Crystal record: InAuO (P4222)

This crystal was derived from InCuO (P4222; itself made from Cu2O by substitution) by replacing Cu by Au.

VASP relaxed the cell in r2SCAN, with PBE PAW potentials (O, In_d, Au), a 520 eV cutoff, Gaussian smearing of 0.1 eV. A copy was also relaxed with PBE (VASP) and the machine-learned potential MACE-MPA-0.

Computing times, on virtual CPUs of a shared server
Method | k-points | One run
r2SCAN (VASP) | 4×4×6 | not given
r2SCAN (GPAW) | 4×4×6 | 5.8 min on 8 CPUs
PBE (VASP) | 4×4×6 | not given
SCAN (GPAW) | 4×4×6 | 5.5 min on 8 CPUs
MACE-MPA-0 | n/a | under 1 s on 1 CPU
One run is the wall time to compute the 12-atom cell from scratch, at fixed geometry with those k-points, plus any analysis of its bands, orbitals and charges, which differs between methods.

A machine-learned potential finds that this structure, once disturbed, distorts and gains at least 56 meV per atom. The density of states is a broadened average over interpolated bands, and can be 20% or more from the value at the Fermi level itself.

data_InAuO
_symmetry_space_group_name_H-M 'P4222'
_symmetry_Int_Tables_number 93
_cell_length_a 7.379
_cell_length_b 7.379
_cell_length_c 4.559
_cell_angle_alpha 90
_cell_angle_beta 90
_cell_angle_gamma 90
loop_
_atom_site_label
_atom_site_fract_x
_atom_site_fract_y
_atom_site_fract_z
O1 0.2273 0.2273 0.75
Au1 0 0.2245 0
In1 0.5 0.2099 0

Property | r2SCAN | PBE | MACE-MPA-0
Formation energy (eV/atom) | −0.306 | −0.265 | −0.320
Volume per atom (Å³) | 20.68 | 21.67 | 21.27
Density of states within 0.4 eV of E_F (states/eV per atom) | 0.21 | 0.23 | n/a

It has no band gap in r2SCAN.

At 0 K, MACE-MPA-0 finds it unstable, with imaginary vibration at the zone centre (down to 51i cm⁻¹).